Relaxed structures: SnWO5

A uniaxial stress strained SnWO5 along [001]. Positive strain is tensile. Indices refer to the conventional cell of the ordered crystal (Pmc21). The atoms and the rest of the lattice relaxed, so that the only stress is the imposed one.

SnWO5 (Pmc21), relaxed in r2SCAN:
{"group": "Pmc2_1", "cell": {"a": 3.437, "b": 11.824, "c": 5.436}, "sites": [["O", "2a", 0, 0.1533, 0.8437], ["O", "2a", 0, 0.3536, 0.1948], ["O", "2b", 0.5, 0.0626, 0.3785], ["O", "2b", 0.5, 0.293, 0.5632], ["O", "2b", 0.5, 0.4856, 0.968], ["Sn", "2b", 0.5, 0.0905, 0.7326], ["W", "2b", 0.5, 0.3838, 0.3191]]}

SnWO5 (Pmc21), relaxed in r2SCAN+SOC:
{"group": "Pmc2_1", "cell": {"a": 3.435, "b": 11.825, "c": 5.434}, "sites": [["O", "2a", 0, 0.1535, 0.8442], ["O", "2a", 0, 0.3539, 0.1945], ["O", "2b", 0.5, 0.0626, 0.3788], ["O", "2b", 0.5, 0.2929, 0.5626], ["O", "2b", 0.5, 0.4855, 0.968], ["Sn", "2b", 0.5, 0.0905, 0.733], ["W", "2b", 0.5, 0.384, 0.3188]]}

SnWO5 (Pmc21), -2% uniaxial strain along [001], relaxed in r2SCAN:
{"group": "Pmc2_1", "cell": {"a": 3.436, "b": 11.893, "c": 5.327}, "sites": [["O", "2a", 0, 0.1525, 0.8485], ["O", "2a", 0, 0.3524, 0.1914], ["O", "2b", 0.5, 0.0638, 0.3726], ["O", "2b", 0.5, 0.294, 0.5696], ["O", "2b", 0.5, 0.4864, 0.9658], ["Sn", "2b", 0.5, 0.0907, 0.7344], ["W", "2b", 0.5, 0.3829, 0.3178]]}

SnWO5 (Pmc21), -2% uniaxial strain along [001], relaxed in PBEsol:
{"group": "Pmc2_1", "cell": {"a": 3.429, "b": 11.994, "c": 5.352}, "sites": [["O", "2a", 0, 0.1536, 0.8468], ["O", "2a", 0, 0.3542, 0.1911], ["O", "2b", 0.5, 0.0637, 0.371], ["O", "2b", 0.5, 0.2923, 0.5643], ["O", "2b", 0.5, 0.4877, 0.9752], ["Sn", "2b", 0.5, 0.0897, 0.7326], ["W", "2b", 0.5, 0.3842, 0.3189]]}

SnWO5 (Pmc21), -2% uniaxial strain along [001], relaxed in r2SCAN+SOC:
{"group": "Pmc2_1", "cell": {"a": 3.434, "b": 11.898, "c": 5.323}, "sites": [["O", "2a", 0, 0.1527, 0.849], ["O", "2a", 0, 0.3527, 0.191], ["O", "2b", 0.5, 0.0636, 0.3729], ["O", "2b", 0.5, 0.294, 0.569], ["O", "2b", 0.5, 0.4863, 0.9658], ["Sn", "2b", 0.5, 0.0907, 0.7349], ["W", "2b", 0.5, 0.3831, 0.3175]]}

SnWO5 (Pmc21), -1% uniaxial strain along [001], relaxed in r2SCAN:
{"group": "Pmc2_1", "cell": {"a": 3.437, "b": 11.871, "c": 5.381}, "sites": [["O", "2a", 0, 0.1523, 0.845], ["O", "2a", 0, 0.3531, 0.1941], ["O", "2b", 0.5, 0.0634, 0.3739], ["O", "2b", 0.5, 0.2935, 0.5672], ["O", "2b", 0.5, 0.4861, 0.9683], ["Sn", "2b", 0.5, 0.0903, 0.732], ["W", "2b", 0.5, 0.3835, 0.3195]]}

SnWO5 (Pmc21), -1% uniaxial strain along [001], relaxed in PBEsol:
{"group": "Pmc2_1", "cell": {"a": 3.428, "b": 12.012, "c": 5.407}, "sites": [["O", "2a", 0, 0.1535, 0.8428], ["O", "2a", 0, 0.3556, 0.1933], ["O", "2b", 0.5, 0.0628, 0.3729], ["O", "2b", 0.5, 0.2913, 0.5601], ["O", "2b", 0.5, 0.4883, 0.9797], ["Sn", "2b", 0.5, 0.0893, 0.7305], ["W", "2b", 0.5, 0.3849, 0.3206]]}

SnWO5 (Pmc21), -1% uniaxial strain along [001], relaxed in r2SCAN+SOC:
{"group": "Pmc2_1", "cell": {"a": 3.435, "b": 11.86, "c": 5.378}, "sites": [["O", "2a", 0, 0.1526, 0.846], ["O", "2a", 0, 0.3533, 0.1936], ["O", "2b", 0.5, 0.0634, 0.3745], ["O", "2b", 0.5, 0.2935, 0.5665], ["O", "2b", 0.5, 0.4859, 0.9676], ["Sn", "2b", 0.5, 0.0904, 0.7328], ["W", "2b", 0.5, 0.3836, 0.3189]]}

SnWO5 (Pmc21), +1% uniaxial strain along [001], relaxed in r2SCAN:
{"group": "Pmc2_1", "cell": {"a": 3.436, "b": 11.802, "c": 5.49}, "sites": [["O", "2a", 0, 0.1539, 0.8415], ["O", "2a", 0, 0.3544, 0.196], ["O", "2b", 0.5, 0.0618, 0.3821], ["O", "2b", 0.5, 0.2924, 0.5595], ["O", "2b", 0.5, 0.4853, 0.9691], ["Sn", "2b", 0.5, 0.0904, 0.7323], ["W", "2b", 0.5, 0.3844, 0.3194]]}

SnWO5 (Pmc21), +1% uniaxial strain along [001], relaxed in PBEsol:
{"group": "Pmc2_1", "cell": {"a": 3.429, "b": 11.946, "c": 5.516}, "sites": [["O", "2a", 0, 0.1549, 0.8387], ["O", "2a", 0, 0.357, 0.1956], ["O", "2b", 0.5, 0.0613, 0.3806], ["O", "2b", 0.5, 0.29, 0.5522], ["O", "2b", 0.5, 0.4879, 0.9815], ["Sn", "2b", 0.5, 0.0892, 0.7304], ["W", "2b", 0.5, 0.3857, 0.321]]}

SnWO5 (Pmc21), +1% uniaxial strain along [001], relaxed in r2SCAN+SOC:
{"group": "Pmc2_1", "cell": {"a": 3.435, "b": 11.797, "c": 5.486}, "sites": [["O", "2a", 0, 0.1539, 0.8418], ["O", "2a", 0, 0.3546, 0.1961], ["O", "2b", 0.5, 0.0619, 0.3819], ["O", "2b", 0.5, 0.2925, 0.5594], ["O", "2b", 0.5, 0.4852, 0.9691], ["Sn", "2b", 0.5, 0.0904, 0.7323], ["W", "2b", 0.5, 0.3845, 0.3194]]}

SnWO5 (Pmc21), +2% uniaxial strain along [001], relaxed in r2SCAN:
{"group": "Pmc2_1", "cell": {"a": 3.437, "b": 11.777, "c": 5.544}, "sites": [["O", "2a", 0, 0.1543, 0.8387], ["O", "2a", 0, 0.3552, 0.1978], ["O", "2b", 0.5, 0.0611, 0.3849], ["O", "2b", 0.5, 0.292, 0.5564], ["O", "2b", 0.5, 0.485, 0.9705], ["Sn", "2b", 0.5, 0.0902, 0.7315], ["W", "2b", 0.5, 0.3849, 0.3202]]}

SnWO5 (Pmc21), +2% uniaxial strain along [001], relaxed in PBEsol:
{"group": "Pmc2_1", "cell": {"a": 3.43, "b": 11.93, "c": 5.571}, "sites": [["O", "2a", 0, 0.1551, 0.8353], ["O", "2a", 0, 0.358, 0.1977], ["O", "2b", 0.5, 0.0606, 0.3829], ["O", "2b", 0.5, 0.2894, 0.5489], ["O", "2b", 0.5, 0.4879, 0.9839], ["Sn", "2b", 0.5, 0.0889, 0.7291], ["W", "2b", 0.5, 0.3863, 0.3222]]}

SnWO5 (Pmc21), +2% uniaxial strain along [001], relaxed in r2SCAN+SOC:
{"group": "Pmc2_1", "cell": {"a": 3.435, "b": 11.773, "c": 5.541}, "sites": [["O", "2a", 0, 0.1544, 0.839], ["O", "2a", 0, 0.3554, 0.1978], ["O", "2b", 0.5, 0.0612, 0.3848], ["O", "2b", 0.5, 0.292, 0.5563], ["O", "2b", 0.5, 0.4849, 0.9705], ["Sn", "2b", 0.5, 0.0902, 0.7315], ["W", "2b", 0.5, 0.385, 0.3202]]}

SnWO5 (Pmc21), +2% uniaxial strain along [001], other dimensions held, relaxed in r2SCAN:
{"group": "Pmc2_1", "cell": {"a": 3.436, "b": 11.824, "c": 5.544}, "sites": [["O", "2a", 0, 0.154, 0.8378], ["O", "2a", 0, 0.3557, 0.1978], ["O", "2b", 0.5, 0.0608, 0.3846], ["O", "2b", 0.5, 0.2919, 0.5557], ["O", "2b", 0.5, 0.4857, 0.9724], ["Sn", "2b", 0.5, 0.0899, 0.7311], ["W", "2b", 0.5, 0.385, 0.3208]]}

SnWO5 (Pmc21), +2% uniaxial strain along [001], other dimensions held, relaxed in PBEsol:
{"group": "Pmc2_1", "cell": {"a": 3.428, "b": 11.956, "c": 5.571}, "sites": [["O", "2a", 0, 0.1555, 0.8359], ["O", "2a", 0, 0.3582, 0.1965], ["O", "2b", 0.5, 0.0601, 0.3846], ["O", "2b", 0.5, 0.2892, 0.5474], ["O", "2b", 0.5, 0.4884, 0.9838], ["Sn", "2b", 0.5, 0.0891, 0.7305], ["W", "2b", 0.5, 0.3863, 0.3214]]}

SnWO5 (Pmc21), +2% uniaxial strain along [001], other dimensions held, relaxed in r2SCAN+SOC:
{"group": "Pmc2_1", "cell": {"a": 3.434, "b": 11.823, "c": 5.541}, "sites": [["O", "2a", 0, 0.1541, 0.8383], ["O", "2a", 0, 0.3559, 0.1976], ["O", "2b", 0.5, 0.0608, 0.3847], ["O", "2b", 0.5, 0.2919, 0.5553], ["O", "2b", 0.5, 0.4856, 0.9722], ["Sn", "2b", 0.5, 0.0899, 0.7314], ["W", "2b", 0.5, 0.3852, 0.3206]]}
